Relaxed structures: In2Mn2O7

One point defect at a time was put into In2Mn2O7: Mn vacancy; Mn-on-In antisite. The perfect cell has 44 atoms. Its lattice was held, and the atoms relaxed.

In2Mn2O7 (Fd-3m), spin-polarized, relaxed in PBEsol (VASP):
{"group": "Fd-3m", "origin": 2, "cell": {"a": 9.713}, "sites": [["In", "16c", 0, 0, 0], ["Mn", "16d", 0, 0, 0.5], ["O", "8a", 0.125, 0.125, 0.125], ["O", "48f", 0.0797, 0.375, 0.875]]}

A neutral Mn vacancy in In2Mn2O7 (Fd-3m), 44-atom cell, spin-polarized, relaxed in PBEsol (VASP):
{"group": "P2/m", "cell": {"a": 6.868, "b": 6.868, "c": 9.713, "beta": 90.0}, "sites": [["In", "1a", 0, 0, 0], ["In", "1d", 0.5, 0, 0], ["In", "1f", 0, 0.5, 0.5], ["In", "1h", 0.5, 0.5, 0.5], ["In", "4o", 0.2486, 0.2515, 0.7569], ["Mn", "1b", 0, 0.5, 0], ["Mn", "1e", 0.5, 0.5, 0], ["Mn", "1g", 0.5, 0, 0.5], ["Mn", "4o", 0.2351, 0.2483, 0.2607], ["O", "2m", 0.2377, 0, 0.1891], ["O", "2m", 0.2474, 0, 0.8871], ["O", "2m", 0.2977, 0, 0.6229], ["O", "2n", 0.2506, 0.5, 0.9195], ["O", "2n", 0.2665, 0.5, 0.628], ["O", "2n", 0.2756, 0.5, 0.3212], ["O", "4o", 0.0244, 0.2425, 0.3643], ["O", "4o", 0.0543, 0.2945, 0.118], ["O", "4o", 0.4009, 0.1996, 0.3981], ["O", "4o", 0.4548, 0.2888, 0.1286]]}

A neutral Mn-on-In antisite in In2Mn2O7 (Fd-3m), 44-atom cell, spin-polarized, relaxed in PBEsol (VASP):
{"group": "P2/m", "cell": {"a": 6.868, "b": 6.868, "c": 9.713, "beta": 90.0}, "sites": [["In", "1d", 0.5, 0, 0], ["In", "1f", 0, 0.5, 0.5], ["In", "1h", 0.5, 0.5, 0.5], ["In", "4o", 0.2449, 0.2485, 0.7533], ["Mn", "1a", 0, 0, 0], ["Mn", "1b", 0, 0.5, 0], ["Mn", "1c", 0, 0, 0.5], ["Mn", "1e", 0.5, 0.5, 0], ["Mn", "1g", 0.5, 0, 0.5], ["Mn", "4o", 0.2506, 0.2487, 0.2495], ["O", "2m", 0.229, 0, 0.887], ["O", "2m", 0.2489, 0, 0.1712], ["O", "2m", 0.2496, 0, 0.5837], ["O", "2n", 0.2494, 0.5, 0.6269], ["O", "2n", 0.2495, 0.5, 0.9214], ["O", "2n", 0.2514, 0.5, 0.3287], ["O", "4o", 0.0469, 0.2046, 0.3753], ["O", "4o", 0.048, 0.2946, 0.1237], ["O", "4o", 0.4539, 0.2038, 0.3754], ["O", "4o", 0.4591, 0.2924, 0.1254]]}
